Relaxed structures: MnNiO3

In MnNiO3, a fraction x of the Ni atoms was replaced by Co. Every composition used one cell of 10 atoms with 2 of these sites, and the atoms and the lattice relaxed.

MnCoO3 (R-3), spin-polarized, not the ground state, relaxed in PBE (VASP):
{"group": "R-3", "cell": {"a": 4.932, "c": 13.918}, "sites": [["Co", "6c", 0, 0, 0.353], ["Mn", "6c", 0, 0, 0.1588], ["O", "18f", 0.0146, 0.3633, 0.4219]]}
